Computed properties of ZrRhAl (P-62m)

This crystal was modelled from ZrPtAl (P-62m) by replacing Pt by Rh.

Method
PBEsol: plane-wave DFT (our DFT code), gave the structure
HSE06: hybrid DFT (our DFT code), relaxed for itself
PET-OMAD-S: machine-learned potential, relaxed for itself

Computing times, on virtual CPUs of a shared AMD EPYC server
Method | k-points | One run
PBEsol (our DFT code) | 5×5×8 | 18 s on 1 CPU
r2SCAN (our DFT code) | 5×5×8 | 35 s on 1 CPU
OFR2 (VASP) | 5×5×8 | not given
HSE06 (our DFT code) | 5×5×8 | 90 s on 4 CPUs
PET-OMAD-S | n/a | under 1 s on 1 CPU
One run is the wall time to compute the 9-atom cell from scratch, at fixed geometry with those k-points, plus any analysis of its bands, orbitals and charges, which differs between methods.

PBEsol: This metal's shear constants change too much with the k-mesh or smearing to give. HSE06 tends to make a metal's bands too wide and its moments too large, so a GGA is often nearer to measurement. The density of states is a broadened average over interpolated bands, and can be 20% or more from the value at the Fermi level itself.

Structure
The crystal is hexagonal, P-62m (No. 189), with a = 7.084 Å, c = 3.487 Å. Its sites are Al 3g (0, 0.2563, 1/2); Zr 3f (0, 0.5929, 0); Rh 1a (0, 0, 0), 2d (1/3, 2/3, 1/2).

Properties
Formation energy (eV/atom): PBEsol gives −0.862, HSE06 gives −1.040, PET-OMAD-S gives −0.866
Volume per atom (Å³): PBEsol gives 16.84, HSE06 gives 17.00, PET-OMAD-S gives 16.80
Bulk modulus (GPa): PBEsol gives 161, HSE06 gives 162, PET-OMAD-S gives 147
Density of states at E_F (states/eV per atom): PBEsol gives 0.61, HSE06 gives 0.45
Highest phonon at Γ (cm⁻¹): PBEsol gives 337, HSE06 gives 341, PET-OMAD-S gives 327

It has no band gap in PBEsol, and the states at the Fermi level are mainly Zr d and Rh d. It has none in HSE06 either.

Stability
At 0 K, PBEsol finds no imaginary vibration at the zone centre, though PET-OMAD-S finds it unstable, with imaginary vibration in a supercell of 36 atoms (down to 43i cm⁻¹).